Relaxed structures: Sr2MgPd4Si3

In Sr2MgPd4Si3, one Si atom in 12 (4-fold site) was replaced by Ge or Pb. All runs used one cell of 40 atoms, in which the atoms and the lattice relaxed.

Sr2MgPd4Si3 (P-4m2), relaxed in PBEsol:
{"group": "P-4m2", "cell": {"a": 4.295, "c": 10.147}, "sites": [["Mg", "1a", 0, 0, 0], ["Pd", "1c", 0.5, 0.5, 0.5], ["Pd", "1d", 0, 0, 0.5], ["Pd", "2g", 0, 0.5, 0.86], ["Si", "1b", 0.5, 0.5, 0], ["Si", "2g", 0, 0.5, 0.6196], ["Sr", "2g", 0, 0.5, 0.255]]}

Sr2MgPd4Si3 (P-4m2), relaxed in r2SCAN+rVV10+SOC:
{"group": "P-4m2", "cell": {"a": 4.313, "c": 10.179}, "sites": [["Mg", "1a", 0, 0, 0], ["Pd", "1c", 0.5, 0.5, 0.5], ["Pd", "1d", 0, 0, 0.5], ["Pd", "2g", 0, 0.5, 0.8603], ["Si", "1b", 0.5, 0.5, 0], ["Si", "2g", 0, 0.5, 0.6193], ["Sr", "2g", 0, 0.5, 0.2551]]}

Sr2MgPd4Si3 (P-4m2), relaxed in HSE06:
{"group": "P-4m2", "cell": {"a": 4.367, "c": 10.055}, "sites": [["Mg", "1a", 0, 0, 0], ["Pd", "1c", 0.5, 0.5, 0.5], ["Pd", "1d", 0, 0, 0.5], ["Pd", "2g", 0, 0.5, 0.8598], ["Si", "1b", 0.5, 0.5, 0], ["Si", "2g", 0, 0.5, 0.6157], ["Sr", "2g", 0, 0.5, 0.2545]]}

Ge substituting for Si (4-fold site) in Sr2MgPd4Si3 (P-4m2), 1 in 12, relaxed in r2SCAN:
{"group": "I-4m2", "cell": {"a": 8.668, "c": 20.472}, "sites": [["Ge", "2a", 0, 0, 0], ["Mg", "8g", 0.2495, 0.2495, 0], ["Pd", "2c", 0, 0.5, 0.25], ["Pd", "2d", 0, 0.5, 0.75], ["Pd", "4e", 0, 0, 0.2502], ["Pd", "8h", 0.2496, 0.2504, 0.75], ["Pd", "8i", 0, 0.2502, 0.5699], ["Pd", "8i", 0, 0.2577, 0.0718], ["Si", "2b", 0, 0, 0.5], ["Si", "4f", 0, 0.5, 0.5004], ["Si", "8i", 0, 0.25, 0.1915], ["Si", "8i", 0, 0.2504, 0.6906], ["Sr", "8i", 0, 0.2488, 0.3721], ["Sr", "8i", 0, 0.2492, 0.8721]]}

Ge substituting for Si (4-fold site) in Sr2MgPd4Si3 (P-4m2), 1 in 12, relaxed in PBEsol:
{"group": "I-4m2", "cell": {"a": 8.592, "c": 20.37}, "sites": [["Ge", "2a", 0, 0, 0], ["Mg", "8g", 0.2495, 0.2495, 0], ["Pd", "2c", 0, 0.5, 0.25], ["Pd", "2d", 0, 0.5, 0.75], ["Pd", "4e", 0, 0, 0.2502], ["Pd", "8h", 0.2495, 0.2505, 0.75], ["Pd", "8i", 0, 0.2502, 0.5701], ["Pd", "8i", 0, 0.2578, 0.0719], ["Si", "2b", 0, 0, 0.5], ["Si", "4f", 0, 0.5, 0.5005], ["Si", "8i", 0, 0.25, 0.191], ["Si", "8i", 0, 0.2504, 0.6901], ["Sr", "8i", 0, 0.2487, 0.3722], ["Sr", "8i", 0, 0.2492, 0.8722]]}

Ge substituting for Si (4-fold site) in Sr2MgPd4Si3 (P-4m2), 1 in 12, relaxed in HSE06:
{"group": "I-4m2", "cell": {"a": 8.73, "c": 20.218}, "sites": [["Ge", "2a", 0, 0, 0], ["Mg", "8g", 0.2497, 0.2497, 0], ["Pd", "2c", 0, 0.5, 0.25], ["Pd", "2d", 0, 0.5, 0.75], ["Pd", "4e", 0, 0, 0.2502], ["Pd", "8h", 0.2497, 0.2503, 0.75], ["Pd", "8i", 0, 0.2502, 0.5702], ["Pd", "8i", 0, 0.2575, 0.072], ["Si", "2b", 0, 0, 0.5], ["Si", "4f", 0, 0.5, 0.5005], ["Si", "8i", 0, 0.2499, 0.1929], ["Si", "8i", 0, 0.2504, 0.6921], ["Sr", "8i", 0, 0.2486, 0.3725], ["Sr", "8i", 0, 0.2495, 0.8723]]}

Pb substituting for Si (4-fold site) in Sr2MgPd4Si3 (P-4m2), 1 in 12, relaxed in r2SCAN:
{"group": "I-4m2", "cell": {"a": 8.692, "c": 20.691}, "sites": [["Mg", "8g", 0.2449, 0.2449, 0.5], ["Pb", "2a", 0, 0, 0], ["Pd", "2c", 0, 0.5, 0.25], ["Pd", "2d", 0, 0.5, 0.75], ["Pd", "4e", 0, 0, 0.2491], ["Pd", "8h", 0.2493, 0.2507, 0.25], ["Pd", "8i", 0, 0.25, 0.5723], ["Pd", "8i", 0, 0.2768, 0.074], ["Si", "2b", 0, 0, 0.5], ["Si", "4f", 0, 0.5, 0.5037], ["Si", "8i", 0, 0.2501, 0.192], ["Si", "8i", 0, 0.2508, 0.6921], ["Sr", "8i", 0, 0.2436, 0.3704], ["Sr", "8i", 0, 0.252, 0.8702]]}

Pb substituting for Si (4-fold site) in Sr2MgPd4Si3 (P-4m2), 1 in 12, relaxed in PBEsol:
{"group": "I-4m2", "cell": {"a": 8.609, "c": 20.608}, "sites": [["Mg", "8g", 0.2455, 0.2455, 0.5], ["Pb", "2a", 0, 0, 0], ["Pd", "2c", 0, 0.5, 0.25], ["Pd", "2d", 0, 0.5, 0.75], ["Pd", "4e", 0, 0, 0.2491], ["Pd", "8h", 0.2495, 0.2505, 0.25], ["Pd", "8i", 0, 0.2498, 0.5725], ["Pd", "8i", 0, 0.2783, 0.0741], ["Si", "2b", 0, 0, 0.5], ["Si", "4f", 0, 0.5, 0.5045], ["Si", "8i", 0, 0.2501, 0.1915], ["Si", "8i", 0, 0.251, 0.6915], ["Sr", "8i", 0, 0.2432, 0.3705], ["Sr", "8i", 0, 0.2516, 0.8703]]}

Pb substituting for Si (4-fold site) in Sr2MgPd4Si3 (P-4m2), 1 in 12, relaxed in r2SCAN+rVV10+SOC:
{"group": "I-4m2", "cell": {"a": 8.648, "c": 20.639}, "sites": [["Mg", "8g", 0.2454, 0.2454, 0.5], ["Pb", "2a", 0, 0, 0], ["Pd", "2c", 0, 0.5, 0.25], ["Pd", "2d", 0, 0.5, 0.75], ["Pd", "4e", 0, 0, 0.2493], ["Pd", "8h", 0.2496, 0.2504, 0.25], ["Pd", "8i", 0, 0.25, 0.5721], ["Pd", "8i", 0, 0.2762, 0.0742], ["Si", "2b", 0, 0, 0.5], ["Si", "4f", 0, 0.5, 0.5037], ["Si", "8i", 0, 0.2501, 0.1918], ["Si", "8i", 0, 0.2509, 0.6916], ["Sr", "8i", 0, 0.244, 0.3706], ["Sr", "8i", 0, 0.2513, 0.8705]]}

Pb substituting for Si (4-fold site) in Sr2MgPd4Si3 (P-4m2), 1 in 12, relaxed in HSE06:
{"group": "I-4m2", "cell": {"a": 8.745, "c": 20.486}, "sites": [["Mg", "8g", 0.2444, 0.2444, 0.5], ["Pb", "2a", 0, 0, 0], ["Pd", "2c", 0, 0.5, 0.25], ["Pd", "2d", 0, 0.5, 0.75], ["Pd", "4e", 0, 0, 0.249], ["Pd", "8h", 0.2481, 0.2519, 0.25], ["Pd", "8i", 0, 0.2499, 0.5731], ["Pd", "8i", 0, 0.2773, 0.0744], ["Si", "2b", 0, 0, 0.5], ["Si", "4f", 0, 0.5, 0.5041], ["Si", "8i", 0, 0.2497, 0.1932], ["Si", "8i", 0, 0.2509, 0.694], ["Sr", "8i", 0, 0.2427, 0.3707], ["Sr", "8i", 0, 0.2529, 0.8703]]}
